SrPO3F (P21/c)

The starting structure is a calculated one from the Materials Cloud three-dimensional crystals database, as copied in the data set Massive Atomic Diversity.

How was it computed?
The DFT code relaxed the cell in HSE06, with the DFT code's soft PAW datasets, plane waves to 420 eV, Gaussian smearing of 0.02 eV. A copy was also relaxed with r2SCAN and the machine-learned potential SevenNet-0.

Computing times, on virtual CPUs of a shared AMD EPYC server
Method | k-points | One run
HSE06 | 3×3×3 | 73 s on 2 CPUs
r2SCAN | 3×3×3 | 57 s on 1 CPU
r2SCAN+D3(BJ)-ATM | 3×3×3 | 17 s on 1 CPU
HSEsol | 2×2×2 | 57 s on 1 CPU
SevenNet-0 | n/a | under 1 s on 1 CPU
One run is the wall time to compute the 24-atom cell from scratch, at fixed geometry with those k-points, plus any analysis of its bands, orbitals and charges, which differs between methods.

The formation energy's elemental references include orthorhombic P.

What does the calculation predict?
Band gap (eV): HSE06 gives 7.33, r2SCAN gives 6.32
Formation energy (eV/atom): HSE06 gives −2.995, r2SCAN gives −3.113, SevenNet-0 gives −2.901
Volume per atom (Å³): HSE06 gives 13.94, r2SCAN gives 13.62, SevenNet-0 gives 14.29
Bulk modulus (GPa): SevenNet-0 gives 48
Harmonic-mean electron mass (m_e): r2SCAN gives 0.486

In HSE06 the gap is indirect.

What is known of its stability?
At 0 K, PBEsol in a DFT program finds no imaginary vibration at the zone centre.

Where are the atoms?
Monoclinic, P21/c (No. 14), with a = 6.776 Å, b = 7.125 Å, c = 8.760 Å, β = 127.7°
O 4e (0.115, 0.814, 0.115), 4e (0.186, 0.484, 0.236), 4e (0.357, 0.592, 0.057)
F 4e (0.458, 0.199, 0.122)
P 4e (0.279, 0.641, 0.180)
Sr 4e (0.172, 0.133, 0.273)

Sr has 1 F at 2.70 and 7 O at 2.53 to 2.95 Å; P has 1 F at 1.60 and 3 O at 1.50 to 1.52 Å.